LiMnBiF6 (P321)

The starting structure is that of LiZnInF6 (P321), with Zn replaced by Mn, and In replaced by Bi.

Method
VASP relaxed the atoms and the lattice in PBE+U, with PBE PAW potentials (Li_sv, F, Mn_pv, Bi), a 520 eV cutoff, Gaussian smearing of 0.05 eV, U = 3.9 eV on Mn d and 3×3×5 k-points along the computed cell's own vectors. r2SCAN was run once at that geometry, with no U, from the same starting spins. The spins are collinear and spin–orbit coupling is left out, so no moment has an orbital part. An atom's moment is the part within a sphere round it, so the atoms' moments needn't add up to the cell's. In a test, such moments on V to Ni lay typically 0.2 to 0.4 μB from measured ordered moments. In a test, a search of spin orders like the one below ended with antiparallel spins for three in four known antiferromagnets, and with parallel ones for seven in eight ferromagnets.

Computing times, on virtual CPUs of a shared Intel Xeon server
Method | k-points | Work | Runs | Total CPU time
PBE+U (VASP) | 3×3×5 | 1 cell of 27 atoms, relaxed | 3 | 95 min
r2SCAN (VASP) | 3×3×5 | 1 cell of 27 atoms, fixed geometry | 1 | 61 min
A total includes any relaxation, mostly from another method's geometry, and further runs for band edges, spin states, other properties or references, whose cells and meshes can differ.

The PBE+U formation energy is against the pure elements, each relaxed by the same method but with no U on Mn. It includes the fitted corrections of Wang et al. (2021) that the Materials Project uses: −0.462 eV for each F and −1.668 eV for each Mn. In a test on known compounds, such values lay typically 0.05 eV per atom from measured enthalpies, and over 0.18 in one case of ten. It doesn't show whether the crystal is stable against other compounds.

Structure
The crystal is trigonal (P321). Its 27-atom cell in fractional coordinates:
a, b, c = 9.567, 9.567, 4.9 Å; α, β, γ = 90°, 90°, 120°
Li 0.7112 0 0.5
Li 0 0.7112 0.5
Li 0.2888 0.2888 0.5
F 0.1083 0.5619 0.2495
F 0.4381 0.5464 0.2495
F 0.5619 0.1083 0.7505
F 0.4536 0.8917 0.2495
F 0.5464 0.4381 0.7505
F 0.8917 0.4536 0.7505
F 0.1087 0.2345 0.2427
F 0.7655 0.8741 0.2427
F 0.2345 0.1087 0.7573
F 0.1259 0.8913 0.2427
F 0.8741 0.7655 0.7573
F 0.8913 0.1259 0.7573
F 0.4225 0.2076 0.2629
F 0.7924 0.215 0.2629
F 0.2076 0.4225 0.7371
F 0.785 0.5775 0.2629
F 0.215 0.7924 0.7371
F 0.5775 0.785 0.7371
Mn 0.3531 0 0
Mn 0 0.3531 0
Mn 0.6469 0.6469 0
Bi 0 0 0
Bi 0.3333 0.6667 0.5122
Bi 0.6667 0.3333 0.4878

Spin moments in μB, in the same order of atoms:
PBE+U: 0.00 0.00 0.00 0.02 0.02 0.02 0.02 0.02 0.02 0.02 0.02 0.02 0.02 0.02 0.02 0.02 0.02 0.02 0.02 0.02 0.02 4.68 4.68 4.68 0.00 0.02 0.02
r2SCAN: 0.00 0.00 0.00 0.02 0.02 0.02 0.02 0.02 0.02 0.02 0.02 0.02 0.02 0.02 0.02 0.02 0.02 0.02 0.02 0.02 0.02 4.63 4.63 4.63 0.00 0.02 0.02

Results
Property | Method and value
Net spin moment of the 27-atom cell | PBE+U gives 15.00 μB, r2SCAN gives 15.00 μB
Formation energy | PBE+U gives −2.885 eV/atom
Volume | PBE+U gives 14.38 Å³ per atom

In PBE+U the state given has parallel spins, and a gap at the computed k-points. Its spins started with sizes of 5 μB on Mn. The crystal was first relaxed from a start with parallel spins, and one other pattern of signs was then tried at that geometry. The first state is the one given. The other had antiparallel spins that don't cancel, with a net moment of 5.00 μB for this cell, and lay within 1 meV per atom of Mn of it, above or below. So small a difference leaves the true order open. The relaxation kept the symmetry of the atoms and their starting spins. Any distortions of under 0.02 Å were then averaged out.